Relaxed structures: TiTaNbIr

In TiTaNbIr, every Ta atom was replaced by Mo or Hf. Each began in the structure of TiTaNbIr, and the atoms and the lattice relaxed within its symmetry.

TiMoNbIr (F-43m), relaxed in PBEsol (our DFT code):
{"group": "F-43m", "cell": {"a": 6.258}, "sites": [["Ir", "4d", 0.25, 0.25, 0.75], ["Mo", "4b", 0, 0, 0.5], ["Nb", "4c", 0.25, 0.25, 0.25], ["Ti", "4a", 0, 0, 0]]}

TiMoNbIr (F-43m), relaxed in r2SCAN+SOC (VASP):
{"group": "F-43m", "cell": {"a": 6.306}, "sites": [["Ir", "4d", 0.25, 0.25, 0.75], ["Mo", "4b", 0, 0, 0.5], ["Nb", "4c", 0.25, 0.25, 0.25], ["Ti", "4a", 0, 0, 0]]}

TiHfNbIr (F-43m), relaxed in PBEsol (our DFT code):
{"group": "F-43m", "cell": {"a": 6.41}, "sites": [["Hf", "4b", 0, 0, 0.5], ["Ir", "4d", 0.25, 0.25, 0.75], ["Nb", "4c", 0.25, 0.25, 0.25], ["Ti", "4a", 0, 0, 0]]}

TiHfNbIr (F-43m), relaxed in r2SCAN+SOC (VASP):
{"group": "F-43m", "cell": {"a": 6.453}, "sites": [["Hf", "4b", 0, 0, 0.5], ["Ir", "4d", 0.25, 0.25, 0.75], ["Nb", "4c", 0.25, 0.25, 0.25], ["Ti", "4a", 0, 0, 0]]}

TiMoNbIr (F-43m), held on the lattice of TiTaNbIr, relaxed in r2SCAN (our DFT code):
{"group": "F-43m", "cell": {"a": 6.368}, "sites": [["Ir", "4d", 0.25, 0.25, 0.75], ["Mo", "4b", 0, 0, 0.5], ["Nb", "4c", 0.25, 0.25, 0.25], ["Ti", "4a", 0, 0, 0]]}

TiMoNbIr (F-43m), held on the lattice of TiTaNbIr, relaxed in PBEsol (our DFT code):
{"group": "F-43m", "cell": {"a": 6.326}, "sites": [["Ir", "4d", 0.25, 0.25, 0.75], ["Mo", "4b", 0, 0, 0.5], ["Nb", "4c", 0.25, 0.25, 0.25], ["Ti", "4a", 0, 0, 0]]}

TiMoNbIr (F-43m), held on the lattice of TiTaNbIr, relaxed in r2SCAN+SOC (VASP):
{"group": "F-43m", "cell": {"a": 6.375}, "sites": [["Ir", "4d", 0.25, 0.25, 0.75], ["Mo", "4b", 0, 0, 0.5], ["Nb", "4c", 0.25, 0.25, 0.25], ["Ti", "4a", 0, 0, 0]]}
